MnNiAlSn (F-43m)

This crystal was modelled from MnNiGaSn (F-43m; itself made from Ni2MnSn by substitution) by replacing Ga by Al.

PBE: plane-wave DFT (GPAW), gave the structure
PET-OMat-S: machine-learned potential, relaxed for itself
MS2: meta-GGA DFT (VASP), at the PBE geometry
AM05: plane-wave DFT (VASP), relaxed for itself

Computing times, on virtual CPUs of a shared server
Method | k-points | One run
PBE (GPAW) | 11×11×11 | 3.1 min on 2 CPUs
AM05 (VASP) | 11×11×11 | not given
MS2 (VASP) | 11×11×11 | not given
PET-OMat-S | n/a | under 1 s on 1 CPU
One run is the wall time to compute the 4-atom cell from scratch, at fixed geometry with those k-points, plus any analysis of its bands, orbitals and charges, which differs between methods.

A machine-learned potential finds that this structure, once disturbed, distorts and gains at least 184 meV per atom. The density of states is a broadened average over interpolated bands, and can be 20% or more from the value at the Fermi level itself. The formation energy's elemental references include antiferromagnetic fcc Mn. The Fermi velocity is from interpolated bands, which at times puts it 10 to 20% too low. Bulk MnNiAlSn was computed with parallel spins. At its relaxed geometry under PBE, one antiparallel start ends within 15 meV per magnetic atom, so the true order is left open.

data_MnNiAlSn
_symmetry_space_group_name_H-M 'F-43m'
_symmetry_Int_Tables_number 216
_cell_length_a 6.305
_cell_length_b 6.305
_cell_length_c 6.305
_cell_angle_alpha 90
_cell_angle_beta 90
_cell_angle_gamma 90
loop_
_atom_site_label
_atom_site_fract_x
_atom_site_fract_y
_atom_site_fract_z
Mn1 0 0 0
Ni1 0.25 0.25 0.75
Al1 0.25 0.25 0.25
Sn1 0 0 0.5

At 0 K, PET-OMat-S finds it unstable against strain. In PBE it is unstable against its elements.

Property | PBE | PET-OMat-S | MS2 | AM05
Formation energy (eV/atom) | 0.149 | 0.116 | n/a | 0.141
Spin moment per atom (μB) | 0.90 | n/a | 0.96 | 0.88
Volume per atom (Å³) | 15.66 | 15.71 | n/a | 14.92
Density of states at E_F (states/eV per atom) | 0.68 | n/a | 0.52 | 0.75
Mean Fermi velocity (10⁵ m/s) | 3.0 | n/a | 4.2 | 2.8

It has no band gap in PBE, and the states at the Fermi level are mainly Mn d and Ni d.